Relaxed structures: AgC2N2H4S

In AgC2N2H4S, one N atom in 12 (2-fold site) was replaced by O or P. All runs used one cell of 60 atoms, in which the atoms and the lattice relaxed.

AgC2N2H4S (P-1), relaxed in HSE06:
{"group": "P-1", "cell": {"a": 6.116, "b": 6.628, "c": 7.44, "alpha": 64.19, "beta": 76.05, "gamma": 83.26}, "sites": [["Ag", "2i", 0.0589, 0.1821, 0.0927], ["C", "2i", 0.3899, 0.0119, 0.5691], ["C", "2i", 0.4023, 0.7177, 0.1265], ["H", "2i", 0.2085, 0.7746, 0.5628], ["H", "2i", 0.2905, 0.1517, 0.48], ["H", "2i", 0.3413, 0.6753, 0.7491], ["H", "2i", 0.4251, 0.0515, 0.6871], ["N", "2i", 0.2517, 0.8105, 0.6693], ["N", "2i", 0.4074, 0.2868, 0.9478], ["S", "2i", 0.135, 0.7164, 0.2361]]}

AgC2N2H4S (P-1), relaxed in r2SCAN:
{"group": "P-1", "cell": {"a": 5.972, "b": 6.326, "c": 7.186, "alpha": 65.51, "beta": 77.48, "gamma": 83.41}, "sites": [["Ag", "2i", 0.062, 0.2228, 0.1043], ["C", "2i", 0.3831, 0.0108, 0.5644], ["C", "2i", 0.3936, 0.721, 0.1197], ["H", "2i", 0.2301, 0.7368, 0.5634], ["H", "2i", 0.2747, 0.1394, 0.4637], ["H", "2i", 0.3644, 0.6635, 0.7576], ["H", "2i", 0.403, 0.0713, 0.6818], ["N", "2i", 0.2624, 0.7896, 0.6709], ["N", "2i", 0.4156, 0.28, 0.966], ["S", "2i", 0.1277, 0.715, 0.2399]]}
